Trigonal MnCo3PbGa3 from first principles

MnCo3PbGa3 was derived from MnCo3PbSi3 (R3; itself made from CoSi by substitution) by replacing Si by Ga.

The geometry is from PBEsol (GPAW, 650 eV cutoff) under symmetry constraints. Values from the machine-learned potential MACE-MPA-0 follow a separate relaxation.

Computing times, on virtual CPUs of a shared server
Method | k-points | One run
PBEsol (GPAW) | 8×8×8 | 2.8 min on 8 CPUs
MACE-MPA-0 | n/a | under 1 s on 1 CPU
One run is the wall time to compute the 8-atom cell from scratch, at fixed geometry with those k-points, plus any analysis of its bands, orbitals and charges, which differs between methods.

The density of states is a broadened average over interpolated bands, and can be 20% or more from the value at the Fermi level itself. The orbitals' densities at the program's own Fermi level add up to more than the PBEsol density of states. Two such values in three are over 10% too low, and some by half. The formation energy's elemental references include antiferromagnetic fcc Mn. The spins were started parallel, and another order may lie lower.

data_MnCo3PbGa3
_symmetry_space_group_name_H-M 'R3'
_symmetry_Int_Tables_number 146
_cell_length_a 6.757
_cell_length_b 6.757
_cell_length_c 8.413
_cell_angle_alpha 90
_cell_angle_beta 90
_cell_angle_gamma 120
loop_
_atom_site_label
_atom_site_fract_x
_atom_site_fract_y
_atom_site_fract_z
Ga1 0.1098 0.4056 0.0595
Mn1 0 0 0.1513
Co1 0.065 0.6641 0.279
Pb1 0 0 0.8334

Formation energy (eV/atom): PBEsol gives −0.004, MACE-MPA-0 gives 0.003
Spin moment per atom (μB): PBEsol gives 0.63
Volume per atom (Å³): PBEsol gives 13.86, MACE-MPA-0 gives 14.57
Bulk modulus (GPa): MACE-MPA-0 gives 106
Density of states at E_F (states/eV per atom): PBEsol gives 0.40

It has no band gap in PBEsol, and the states at the Fermi level are mainly Co d.

At 0 K, MACE-MPA-0 finds no imaginary vibration in a supercell of 64 atoms.